Relaxed structures: Pt2Cu

In Pt2Cu, one Cu atom in 12 (next to 3 Cu and 9 Pt) was replaced by Mn, Ag or Au. All runs used one cell of 36 atoms, in which the atoms and the lattice relaxed.

Pt2Cu (P3m1), relaxed in r2SCAN:
{"group": "P3m1", "cell": {"a": 5.446, "c": 6.645}, "sites": [["Cu", "1c", "2/3", "1/3", 0.6571], ["Cu", "3d", 0.3376, 0.1688, 0.3308], ["Pt", "1a", 0, 0, 0.0005], ["Pt", "1b", "1/3", "2/3", 0.3317], ["Pt", "3d", 0.1656, 0.3312, 0.651], ["Pt", "3d", 0.501, 0.002, 0.0035]]}

Pt2Cu (P3m1), relaxed in PBEsol:
{"group": "P3m1", "cell": {"a": 5.418, "c": 6.604}, "sites": [["Cu", "1c", "2/3", "1/3", 0.6565], ["Cu", "3d", 0.3373, 0.1687, 0.331], ["Pt", "1a", 0, 0, 0.0012], ["Pt", "1b", "1/3", "2/3", 0.3312], ["Pt", "3d", 0.1656, 0.3312, 0.6519], ["Pt", "3d", 0.5011, 0.0021, 0.0024]]}

Mn substituting for Cu (next to 3 Cu and 9 Pt) in Pt2Cu (P3m1), 1 in 12, spin-polarized, relaxed in r2SCAN:
{"group": "R3", "cell": {"a": 9.444, "c": 19.989}, "sites": [["Cu", "3a", 0, 0, 0.2192], ["Cu", "3a", 0, 0, 0.886], ["Cu", "9b", 0.0004, 0.1674, 0.4424], ["Cu", "9b", 0.0005, 0.1644, 0.777], ["Cu", "9b", 0.1647, 0.0008, 0.1103], ["Mn", "3a", 0, 0, 0.5541], ["Pt", "9b", 0, 0.4993, 0.5503], ["Pt", "9b", 0.0003, 0.8346, 0.0012], ["Pt", "9b", 0.0004, 0.3335, 0.6667], ["Pt", "9b", 0.0008, 0.4987, 0.8839], ["Pt", "9b", 0.0014, 0.6679, 0.1107], ["Pt", "9b", 0.1657, 0.1655, 0.3343], ["Pt", "9b", 0.1662, 0.3344, 0.5502], ["Pt", "9b", 0.1665, 0.1665, 0.6682]]}

Mn substituting for Cu (next to 3 Cu and 9 Pt) in Pt2Cu (P3m1), 1 in 12, spin-polarized, relaxed in PBEsol:
{"group": "R3", "cell": {"a": 9.39, "c": 19.853}, "sites": [["Cu", "3a", 0, 0, 0.5523], ["Cu", "3a", 0, 0, 0.8856], ["Cu", "9b", 0.0002, 0.1645, 0.4437], ["Cu", "9b", 0.0003, 0.1659, 0.1096], ["Cu", "9b", 0.1647, 0.0004, 0.7771], ["Mn", "3a", 0, 0, 0.2209], ["Pt", "9b", 0, 0.8339, 0.3342], ["Pt", "9b", 0, 0.6659, 0.4437], ["Pt", "9b", 0, 0.3331, 0.6672], ["Pt", "9b", 0, 0.4992, 0.2173], ["Pt", "9b", 0.0002, 0.8346, 0.6675], ["Pt", "9b", 0.1652, 0.3335, 0.8841], ["Pt", "9b", 0.1656, 0.1655, 0.0005], ["Pt", "9b", 0.1658, 0.3334, 0.2172]]}

Ag substituting for Cu (next to 3 Cu and 9 Pt) in Pt2Cu (P3m1), 1 in 12, relaxed in r2SCAN:
{"group": "R3", "cell": {"a": 9.466, "c": 19.977}, "sites": [["Ag", "3a", 0, 0, 0.5478], ["Cu", "3a", 0, 0, 0.2195], ["Cu", "3a", 0, 0, 0.8861], ["Cu", "9b", 0.0003, 0.1741, 0.4419], ["Cu", "9b", 0.0013, 0.1646, 0.777], ["Cu", "9b", 0.1646, 0.0016, 0.1101], ["Pt", "9b", 0.0002, 0.3344, 0.3328], ["Pt", "9b", 0.0006, 0.8347, 0.0017], ["Pt", "9b", 0.0014, 0.6676, 0.1111], ["Pt", "9b", 0.0061, 0.5014, 0.8839], ["Pt", "9b", 0.1656, 0.1654, 0.3351], ["Pt", "9b", 0.1665, 0.3334, 0.8839], ["Pt", "9b", 0.1668, 0.667, 0.3358], ["Pt", "9b", 0.1684, 0.3394, 0.5505]]}

Ag substituting for Cu (next to 3 Cu and 9 Pt) in Pt2Cu (P3m1), 1 in 12, relaxed in PBEsol:
{"group": "R3", "cell": {"a": 9.415, "c": 19.855}, "sites": [["Ag", "3a", 0, 0, 0.2148], ["Cu", "3a", 0, 0, 0.5525], ["Cu", "3a", 0, 0, 0.8859], ["Cu", "9b", 0.0003, 0.173, 0.1088], ["Cu", "9b", 0.0013, 0.1648, 0.4437], ["Cu", "9b", 0.1648, 0.0014, 0.7769], ["Pt", "9b", 0.0001, 0.3343, 0.9997], ["Pt", "9b", 0.0006, 0.8347, 0.668], ["Pt", "9b", 0.0012, 0.6675, 0.7776], ["Pt", "9b", 0.0056, 0.5012, 0.5509], ["Pt", "9b", 0.1655, 0.1653, 0.0013], ["Pt", "9b", 0.1664, 0.3334, 0.5508], ["Pt", "9b", 0.1668, 0.1665, 0.3353], ["Pt", "9b", 0.1683, 0.339, 0.2175]]}

Au substituting for Cu (next to 3 Cu and 9 Pt) in Pt2Cu (P3m1), 1 in 12, relaxed in r2SCAN:
{"group": "R3", "cell": {"a": 9.471, "c": 19.977}, "sites": [["Au", "3a", 0, 0, 0.214], ["Cu", "3a", 0, 0, 0.5527], ["Cu", "3a", 0, 0, 0.8861], ["Cu", "9b", 0.0002, 0.1734, 0.1086], ["Cu", "9b", 0.001, 0.1645, 0.4438], ["Cu", "9b", 0.1642, 0.0012, 0.7768], ["Pt", "9b", 0, 0.6674, 0.7776], ["Pt", "9b", 0.0005, 0.8347, 0.6682], ["Pt", "9b", 0.0007, 0.3335, 0.3331], ["Pt", "9b", 0.0066, 0.5019, 0.5505], ["Pt", "9b", 0.1656, 0.1655, 0.0018], ["Pt", "9b", 0.1664, 0.3335, 0.5506], ["Pt", "9b", 0.1668, 0.667, 0.0026], ["Pt", "9b", 0.1689, 0.3399, 0.2172]]}

Au substituting for Cu (next to 3 Cu and 9 Pt) in Pt2Cu (P3m1), 1 in 12, relaxed in PBEsol:
{"group": "R3", "cell": {"a": 9.419, "c": 19.858}, "sites": [["Au", "3a", 0, 0, 0.5478], ["Cu", "3a", 0, 0, 0.2192], ["Cu", "3a", 0, 0, 0.8858], ["Cu", "9b", 0.0002, 0.1725, 0.4421], ["Cu", "9b", 0.001, 0.1647, 0.7771], ["Cu", "9b", 0.1645, 0.0012, 0.1102], ["Pt", "9b", 0.0001, 0.6673, 0.1107], ["Pt", "9b", 0.0005, 0.8348, 0.0012], ["Pt", "9b", 0.0007, 0.3335, 0.6667], ["Pt", "9b", 0.0062, 0.5017, 0.8841], ["Pt", "9b", 0.1656, 0.1654, 0.3347], ["Pt", "9b", 0.1663, 0.3335, 0.8842], ["Pt", "9b", 0.1668, 0.667, 0.3355], ["Pt", "9b", 0.1688, 0.3395, 0.5508]]}
